Orthorhombic EuRuGe2 from first principles

The starting structure is that of LiCeSi2 (Pnma), with Ce replaced by Eu, Si replaced by Ge, and Li replaced by Ru.

Method
VASP relaxed the atoms and the lattice in PBE+U, with PBE PAW potentials (Ge_d, Ru_pv, Eu), a 520 eV cutoff, Gaussian smearing of 0.1 eV, U = 6 eV on Eu f and 4×6×3 k-points along the computed cell's own vectors. The spins are collinear and spin–orbit coupling is left out, so no moment has an orbital part. An atom's moment is the part within a sphere round it, so the atoms' moments needn't add up to the cell's. In a test, a search of spin orders like the one below ended with antiparallel spins for three in four known antiferromagnets, and with parallel ones for seven in eight ferromagnets.

Computing times, on virtual CPUs of a shared Intel Xeon server
Method | k-points | Work | Runs | Total CPU time
PBE+U (VASP) | 4×6×3 | 1 cell of 16 atoms, relaxed | 8 | 55 h
A total includes any relaxation, mostly from another method's geometry, and further runs for band edges, spin states, other properties or references, whose cells and meshes can differ.

The PBE+U formation energy is against the pure elements, each relaxed by the same method, and has no fitted corrections. In a test on known compounds, such values lay typically 0.05 eV per atom from measured enthalpies, and over 0.18 in one case of ten. It doesn't show whether the crystal is stable against other compounds.

Results
Net spin moment of the 16-atom cell: PBE+U gives 0.00 μB
Formation energy: PBE+U gives −0.446 eV/atom
Volume: PBE+U gives 20.86 Å³ per atom

In PBE+U the state given has antiparallel spins that cancel, and no gap or one of under 0.1 eV. Its spins started with sizes of 7 μB on Eu. The crystal was first relaxed from a start with parallel spins, and two other patterns of signs were then tried at that geometry. The lower lay 2 meV per atom of Eu below the first state, so it was relaxed in its turn and is the one given. The first had parallel spins, with a net moment of 28.21 μB for this cell. So small a difference leaves the true order open. The relaxation kept the symmetry of the atoms and their starting spins. Any distortions of under 0.02 Å were then averaged out.

Structure
The crystal is orthorhombic (Pnma). Its 16-atom cell in JSON:
{"lattice_angstrom": [[7.3714, 0.0, 0.0], [0.0, 4.3257, 0.0], [0.0, 0.0, 10.4657]], "species": ["Ge", "Ge", "Ge", "Ge", "Ge", "Ge", "Ge", "Ge", "Ru", "Ru", "Ru", "Ru", "Eu", "Eu", "Eu", "Eu"], "fractional": [[0.1824, 0.25, 0.577], [0.6824, 0.25, 0.923], [0.8176, 0.75, 0.423], [0.3176, 0.75, 0.077], [0.6465, 0.25, 0.3118], [0.1465, 0.25, 0.1882], [0.3535, 0.75, 0.6882], [0.8535, 0.75, 0.8118], [0.9838, 0.25, 0.3913], [0.4838, 0.25, 0.1087], [0.0162, 0.75, 0.6087], [0.5162, 0.75, 0.8913], [0.1583, 0.25, 0.8749], [0.6583, 0.25, 0.6251], [0.8417, 0.75, 0.1251], [0.3417, 0.75, 0.3749]]}

Spin moments in μB, in the same order of atoms:
PBE+U: 0.00 0.00 0.00 0.00 0.00 0.00 0.00 0.00 −0.02 0.02 0.02 −0.02 6.70 −6.70 −6.70 6.70